Relaxed structures: NaO2Br

The amount of Cl in NaO2Br was varied, by putting it in place of one Br atom in cells of 32 and 16 atoms. In each cell the atoms and the lattice relaxed.

Cl substituting for Br in NaO2Br (P21/c), 12.5% Cl, relaxed in HSE06:
32
Lattice="2.965 0.0119 -5.8193 5.8733 -0.0321 5.7887 4.4487 -11.2749 0.0234" pbc="T T T"
O 5.632 -6.097 -4.4
O 3.284 -0.457 -4.39
Br 4.911 -0.878 -4.087
O 8.138 -7.874 -3.614
Na 5.739 -3.917 -3.441
Na 6.112 -7.397 -2.408
O 3.722 -3.418 -2.217
Cl 6.97 -10.33 -1.64
O 8.435 -10.787 -1.401
O 6.215 -5.216 -1.436
Br 7.854 -4.787 -1.192
Br 3.432 -4.743 -1.154
O 6.679 -9.091 -0.724
O 11.026 -9.06 -0.695
Na 8.626 -1.733 -0.591
Na 4.205 -1.714 -0.54
Na 4.656 -9.584 0.537
Na 9.082 -9.564 0.593
O 2.239 -2.239 0.703
O 6.656 -2.223 0.683
Br 5.453 -6.561 1.138
Br 9.854 -6.524 1.164
O 7.087 -6.136 1.422
O 4.75 -0.472 1.461
Br 6.39 -0.885 1.737
O 9.597 -7.852 2.235
Na 7.172 -3.934 2.343
Na 7.566 -7.367 3.454
O 5.137 -3.465 3.562
Br 8.339 -10.41 4.073
O 9.971 -10.83 4.345
O 7.662 -5.176 4.365

Cl substituting for Br in NaO2Br (P21/c), 12.5% Cl, relaxed in PBEsol:
32
Lattice="2.8305 0.0082 -5.6019 5.6249 -0.0282 5.5816 4.255 -11.3081 0.02" pbc="T T T"
O 5.571 -6.125 -4.33
O 2.929 -0.443 -4.133
Br 4.593 -0.907 -3.877
O 7.911 -7.881 -3.397
Na 5.462 -3.922 -3.386
Na 5.862 -7.42 -2.247
O 3.421 -3.451 -2.216
Cl 6.765 -10.338 -1.613
O 8.258 -10.838 -1.44
O 5.753 -5.217 -1.288
Br 7.438 -4.76 -1.077
Br 3.208 -4.746 -1.058
O 6.536 -9.125 -0.613
O 10.687 -9.118 -0.58
Na 4.023 -1.749 -0.565
Na 8.254 -1.738 -0.628
Na 4.445 -9.59 0.575
O 1.994 -2.225 0.589
O 6.231 -2.206 0.576
Na 8.709 -9.596 0.651
Br 5.288 -6.595 1.044
Br 9.502 -6.578 1.056
O 6.969 -6.137 1.272
O 4.337 -0.488 1.528
Br 6.035 -0.902 1.728
O 9.295 -7.863 2.227
Na 6.861 -3.925 2.199
Na 7.247 -7.41 3.391
O 4.807 -3.478 3.361
Br 8.076 -10.424 3.866
O 9.757 -10.844 4.069
O 7.143 -5.21 4.313

Cl substituting for Br in NaO2Br (P21/c), 12.5% Cl, relaxed in r2SCAN:
32
Lattice="2.926 0.0017 -5.602 5.7326 -0.034 5.5402 4.3737 -11.1866 -0.0054" pbc="T T T"
O 5.654 -6.096 -4.299
O 3.102 -0.481 -4.171
Br 4.768 -0.89 -3.954
O 8.072 -7.815 -3.379
Na 5.64 -3.875 -3.425
Na 5.997 -7.369 -2.253
O 3.575 -3.409 -2.276
Cl 6.911 -10.241 -1.599
O 8.412 -10.687 -1.449
O 5.983 -5.146 -1.366
Br 7.656 -4.729 -1.171
Br 3.331 -4.7 -1.13
Na 8.482 -1.738 -0.681
O 6.659 -9.038 -0.598
O 10.918 -9.02 -0.586
Na 4.143 -1.731 -0.616
O 2.089 -2.201 0.524
O 6.429 -2.198 0.5
Na 4.547 -9.483 0.573
Na 8.898 -9.489 0.609
Br 5.385 -6.525 1.075
Br 9.703 -6.51 1.063
O 7.057 -6.113 1.287
O 4.518 -0.517 1.444
Br 6.199 -0.901 1.644
Na 7.042 -3.884 2.145
O 9.468 -7.795 2.219
O 4.957 -3.438 3.283
Na 7.393 -7.34 3.363
Br 8.235 -10.321 3.876
O 9.912 -10.699 4.057
O 7.384 -5.122 4.215

Cl substituting for Br in NaO2Br (P21/c), 25% Cl, relaxed in HSE06:
16
Lattice="-4.4919 0.0394 0.002 -1.4955 0.0737 -5.7932 0.1103 -11.3355 0.1233" pbc="T T T"
Na -5.614 -9.55 -5.123
O -3.584 -2.19 -4.968
Br -4.891 -6.479 -4.603
O -5.522 -0.372 -4.413
O -3.251 -6.081 -4.321
Br -3.921 -0.807 -4.005
O -5.189 -7.803 -3.539
Na -3.129 -3.902 -3.356
Na -2.726 -7.344 -2.344
O -0.665 -3.435 -2.146
Cl -1.923 -10.327 -1.577
O -2.599 -5.176 -1.378
O -0.493 -10.808 -1.219
Br -0.962 -4.764 -1.088
O -2.271 -9.068 -0.717
Na -0.278 -1.675 -0.543

Cl substituting for Br in NaO2Br (P21/c), 25% Cl, relaxed in PBEsol:
16
Lattice="-4.2259 0.0243 0.004 -1.4051 0.0367 -5.6166 0.0662 -11.2494 0.0587" pbc="T T T"
O -3.592 -2.154 -4.997
Na -5.37 -9.485 -4.948
Br -4.559 -6.487 -4.532
O -2.87 -6.057 -4.319
O -1.262 -0.42 -4.13
Br -3.813 -0.825 -3.88
O -4.771 -7.777 -3.365
Na -2.955 -3.852 -3.374
Na -2.596 -7.356 -2.222
O -0.779 -3.427 -2.213
Cl -1.71 -10.285 -1.566
O -4.44 -10.726 -1.401
O -2.677 -5.164 -1.266
Br -0.989 -4.722 -1.056
O -1.95 -9.054 -0.586
Na -0.185 -1.716 -0.576

Cl substituting for Br in NaO2Br (P21/c), 25% Cl, relaxed in r2SCAN:
16
Lattice="-4.3266 0.0339 0.019 -1.4187 0.033 -5.5913 0.0938 -11.1045 0.0451" pbc="T T T"
O -3.595 -2.121 -5.018
Na -5.497 -9.347 -4.909
Br -4.675 -6.395 -4.44
O -2.994 -6.015 -4.247
O -1.185 -0.449 -4.154
Br -3.842 -0.802 -3.905
Na -2.971 -3.791 -3.373
O -4.918 -7.683 -3.288
O -0.723 -3.373 -2.255
Na -2.671 -7.277 -2.189
Cl -1.766 -10.155 -1.518
O -4.588 -10.533 -1.359
O -2.643 -5.062 -1.309
Br -0.964 -4.668 -1.113
Na -0.15 -1.69 -0.605
O -2.031 -8.939 -0.535
